Relaxed structures: Al3InN4

One point defect at a time was put into Al3InN4: N vacancy; Al-on-In antisite. The perfect cell has 32 atoms. Its lattice was held, and the atoms relaxed.

A neutral N vacancy in Al3InN4 (P-43m), 32-atom cell, spin-polarized, relaxed in r2SCAN (VASP):
{"group": "R3m", "cell": {"a": 12.791, "c": 7.833}, "sites": [["Al", "9b", 0.0905, 0.1811, 0.9206], ["Al", "9b", 0.1642, 0.0821, 0.5823], ["Al", "18c", 0.0023, 0.2482, 0.2522], ["In", "3a", 0, 0, 0.1932], ["In", "9b", 0.1672, 0.3343, 0.584], ["N", "9b", 0.0766, 0.1531, 0.681], ["N", "9b", 0.1677, 0.3353, 0.3146], ["N", "9b", 0.1733, 0.0866, 0.3368], ["N", "18c", 0.0133, 0.2615, 0.0092]]}

A neutral Al-on-In antisite in Al3InN4 (P-43m), 32-atom cell, relaxed in r2SCAN (VASP):
{"group": "I-43m", "cell": {"a": 9.045}, "sites": [["Al", "2a", 0, 0, 0], ["Al", "24g", 0.0014, 0.2473, 0.2473], ["In", "6b", 0, 0, 0.5], ["N", "8c", 0.1223, 0.1223, 0.8777], ["N", "24g", 0.1337, 0.3634, 0.6366]]}
